Computed properties of VNbSe4 (Pmma)

This crystal was built from VNbO4 (Pmc21; itself made from VO2 by substitution) by replacing O by Se.

Method
We optimised the atoms and lattice with plane-wave PBE, keeping the symmetry. For comparison we relaxed it with r2SCAN.

Computing times, on virtual CPUs of a shared Intel Xeon (Granite Rapids) server
Method | k-points | One run
PBE | 4×7×3 | 2.4 min on 6 CPUs
r2SCAN | 4×7×3 | 1.9 min on 6 CPUs
HSE06 | 2×4×2 | 3.9 min on 16 CPUs
One run is the wall time to compute the 12-atom cell from scratch, at fixed geometry with those k-points, plus any analysis of its bands, orbitals and charges, which differs between methods.

A machine-learned potential finds that this structure, once disturbed, distorts and gains at least 86 meV per atom. The density of states is a broadened average over interpolated bands, and can be 20% or more from the value at the Fermi level itself. Bulk VNbSe4 was computed with parallel spins. At its relaxed geometry under PBE, the lower of two antiparallel starts ends about 55 meV per magnetic atom higher, and no other order was tried.

Structure
The crystal is orthorhombic (Pmma). Its primitive cell in extended XYZ format, in Å:
12
Lattice="0 7.9247 0 5.0641 0 0 0 0 -11.1629" pbc="T T T"
Se 0 0 -7.244
Se 2.532 1.981 -5.581
Se 0 5.944 0
Se 2.532 0 -9.274
Se 0 3.962 -3.919
Se 2.532 5.944 -5.581
Se 0 1.981 0
Se 2.532 3.962 -1.889
V 2.532 0 -6.787
V 2.532 3.962 -4.376
Nb 0 0 -9.76
Nb 0 3.962 -1.403

Properties
Property | PBE | r2SCAN
Formation energy (eV/atom) | −0.423 | −0.565
Spin moment per atom (μB) | 0.32 | 0.33
Volume per atom (Å³) | 37.33 | 36.98
Bulk modulus (GPa) | 35 | n/a
Density of states within 0.4 eV of E_F (states/eV per atom) | 0.52 | 0.36
Shear modulus (GPa) | 9 | n/a

It has no band gap in PBE, and the states at the Fermi level are mainly Nb d, V d and Se p.